Relaxed structures: Ga4P2AsSb

One point defect at a time was put into Ga4P2AsSb: Ga-on-P antisite (site 1 of 2); Ga vacancy (next to 3 P and 1 Sb); Ga-on-As antisite. The perfect cell has 32 atoms. Its lattice was held, and the atoms relaxed.

A neutral Ga-on-P antisite (site 1 of 2) in Ga4P2AsSb (Pm), 32-atom cell, relaxed in r2SCAN:
32
Lattice="4.6411 0 6.5745 -6.9548 8.0338 -0.0049 -6.9548 -8.0338 -0.0049" pbc="T T T"
As -8.044 -6.025 0.816
As -8.101 -2.008 0.813
Sb -4.638 0.004 0.771
As -8.114 2.008 0.811
Sb -4.638 4.013 0.771
As -8.101 6.025 0.813
Sb -4.613 -4.008 0.91
Sb -11.567 -0.009 0.905
Ga -8.122 -2.028 3.33
Ga -1.167 -1.989 3.335
Ga -8.141 2.008 3.336
Ga -4.681 0.019 3.397
Ga -1.231 2.008 3.356
Ga -4.681 3.998 3.397
Ga -4.611 -3.958 3.545
Ga 2.343 -0.059 3.55
Ga -5.824 -6.025 3.971
P -2.283 -3.984 4.121
P -5.8 -1.963 4.086
P -9.238 -0.033 4.116
P -2.391 -0.002 4.067
P -5.818 2.008 4.105
P -2.391 4.019 4.067
P -5.8 5.979 4.086
Ga -5.689 -1.99 6.431
Ga 1.266 -2.027 6.436
Ga -2.417 0.006 6.442
Ga -2.417 4.011 6.442
Ga -2.347 -4 6.489
Ga -9.302 -0.017 6.484
Ga -5.719 2.008 6.466
Ga 1.356 2.008 6.506

A neutral Ga-on-P antisite (site 1 of 2) in Ga4P2AsSb (Pm), 32-atom cell, relaxed in PBEsol:
32
Lattice="4.6264 0 6.5559 -6.9395 8.0041 -0.0001 -6.9395 -8.0041 -0.0001" pbc="T T T"
As -8.053 -6.003 0.834
As -8.087 -2.009 0.821
As -1.147 -1.993 0.821
Sb -4.635 0.014 0.799
As -8.099 2.001 0.819
Sb -4.635 3.988 0.799
Sb -4.604 -3.982 0.91
Sb -11.543 -0.02 0.91
Ga -8.103 -2.028 3.332
Ga -1.163 -1.974 3.333
Ga -8.121 2.001 3.335
Ga -4.679 0.011 3.409
Ga -1.239 2.001 3.368
Ga -4.679 3.991 3.409
Ga -4.583 -3.96 3.533
Ga 2.356 -0.042 3.533
Ga -5.819 -6.003 3.954
P -2.268 -3.969 4.11
P -5.788 -1.977 4.07
P -9.207 -0.034 4.11
P -2.391 -0.005 4.067
P -5.809 2.001 4.098
P -2.391 4.007 4.067
P -5.788 5.979 4.07
Ga -5.675 -2.001 6.407
Ga 1.264 -2.001 6.407
Ga -2.413 0 6.433
Ga -5.71 2.001 6.445
Ga 1.333 2.001 6.422
Ga -2.413 4.002 6.433
Ga -2.349 -3.999 6.474
Ga -9.288 -0.003 6.474

A neutral Ga vacancy (next to 3 P and 1 Sb) in Ga4P2AsSb (Pm), 32-atom cell, relaxed in r2SCAN:
31
Lattice="4.6411 0 6.5745 -6.9548 8.0338 -0.0049 -6.9548 -8.0338 -0.0049" pbc="T T T"
Ga -10.403 -1.873 0.012
Ga -10.403 1.873 0.012
As -8.116 -6.025 0.766
Sb -4.622 -3.968 0.794
As -8.107 -1.993 0.847
Sb -4.609 0 0.789
As -8.107 1.993 0.847
Sb -4.622 3.968 0.794
As -8.116 6.025 0.766
Sb -11.679 0 1.532
Ga -1.181 -2.06 3.307
Ga -1.181 2.06 3.307
Ga -4.674 -3.957 3.432
Ga -8.093 -1.951 3.382
Ga -4.605 0 3.427
Ga -8.093 1.951 3.382
Ga -4.674 3.957 3.432
P -5.802 -5.994 3.891
P -5.802 5.994 3.891
P -2.348 -4.042 4.078
P -9.24 0 4.102
P -2.294 0 4.078
P -2.348 4.042 4.078
P -5.784 -1.948 4.199
P -5.784 1.948 4.199
Ga 1.31 -1.965 6.22
Ga 1.31 1.965 6.22
Ga -2.411 -3.999 6.442
Ga -2.411 3.999 6.442
Ga -9.252 0 6.473
Ga -2.394 0 6.456

A neutral Ga vacancy (next to 3 P and 1 Sb) in Ga4P2AsSb (Pm), 32-atom cell, relaxed in PBEsol:
31
Lattice="4.6264 0 6.5559 -6.9395 8.0041 -0.0001 -6.9395 -8.0041 -0.0001" pbc="T T T"
Ga -10.403 -1.823 0.037
Ga -10.403 1.823 0.037
As -8.088 -6.008 0.766
Sb -4.599 -3.951 0.786
Sb -4.596 0 0.788
Sb -4.599 3.951 0.786
As -8.088 6.008 0.766
As -8.095 -1.985 0.85
As -8.095 1.985 0.85
Sb -11.659 0 1.687
Ga -1.182 -2.051 3.296
Ga -1.182 2.051 3.296
Ga -4.67 -3.937 3.425
Ga -8.082 -1.94 3.375
Ga -4.603 0 3.422
Ga -8.082 1.94 3.375
Ga -4.67 3.937 3.425
P -5.777 -5.998 3.85
P -5.777 5.998 3.85
P -2.345 -4.026 4.064
P -9.26 0 4.083
P -2.293 0 4.064
P -2.345 4.026 4.064
P -5.785 -1.937 4.203
P -5.785 1.937 4.203
Ga 1.314 -1.951 6.183
Ga 1.314 1.951 6.183
Ga -2.407 -3.982 6.425
Ga -2.394 0 6.439
Ga -2.407 3.982 6.425
Ga -9.197 0 6.471

A neutral Ga-on-As antisite in Ga4P2AsSb (Pm), 32-atom cell, spin-polarized, relaxed in r2SCAN:
32
Lattice="4.6411 0 6.5745 -6.9548 8.0338 -0.0049 -6.9548 -8.0338 -0.0049" pbc="T T T"
Sb -4.568 -4.044 0.848
As -8.104 -2.017 0.83
As -1.149 -2 0.835
Sb -11.523 0.027 0.843
Sb -4.747 -0.002 0.781
As -1.168 2.008 0.839
Sb -4.747 4.019 0.781
Ga -8.014 2.008 0.942
Ga -8.124 -1.984 3.343
Ga -1.169 -2.033 3.348
Ga -8.13 2.008 3.348
Ga -1.174 2.008 3.343
Ga -4.64 0 3.375
Ga -4.64 4.017 3.375
Ga -4.599 -4.02 3.451
Ga 2.356 0.004 3.455
P -5.786 -6.025 4.109
P -5.785 -2.01 4.096
P -2.33 -0.022 4.051
P -5.771 2.008 4.089
P -2.33 4.039 4.051
P -5.785 6.027 4.096
P -2.304 -4.021 4.18
P -9.259 0.004 4.175
Ga -5.691 -2.024 6.441
Ga 1.264 -1.993 6.446
Ga -2.531 0.016 6.403
Ga -5.569 2.008 6.381
Ga -2.531 4.001 6.403
Ga -2.369 -4.028 6.532
Ga 4.585 0.011 6.537
Ga 1.23 2.008 6.465

A neutral Ga-on-As antisite in Ga4P2AsSb (Pm), 32-atom cell, spin-polarized, relaxed in PBEsol:
32
Lattice="4.6264 0 6.5559 -6.9395 8.0041 -0.0001 -6.9395 -8.0041 -0.0001" pbc="T T T"
Sb -4.549 -4.042 0.849
As -8.084 -2.009 0.838
As -1.144 -1.993 0.839
Sb -11.488 0.04 0.849
Sb -4.759 -0.004 0.773
As -1.169 2.001 0.84
Sb -4.759 4.006 0.773
Ga -7.963 2.001 0.977
Ga -8.107 -1.973 3.344
Ga -1.168 -2.03 3.344
Ga -1.174 2.001 3.336
Ga -4.592 -4.007 3.447
Ga -4.64 0 3.362
Ga 2.347 0.005 3.447
Ga -8.112 2.001 3.376
Ga -4.64 4.002 3.362
P -2.333 -0.023 4.028
P -2.333 4.025 4.028
P -5.776 -2.003 4.088
P -5.759 2.001 4.085
P 1.159 2.001 4.102
P -5.776 6.005 4.088
P -2.302 -4.006 4.176
P -9.241 0.004 4.176
Ga -5.683 -2.017 6.431
Ga 1.257 -1.985 6.431
Ga -2.553 0.02 6.371
Ga -5.508 2.001 6.374
Ga 1.216 2.001 6.45
Ga -2.553 3.982 6.371
Ga -2.362 -4.014 6.524
Ga 4.577 0.012 6.524
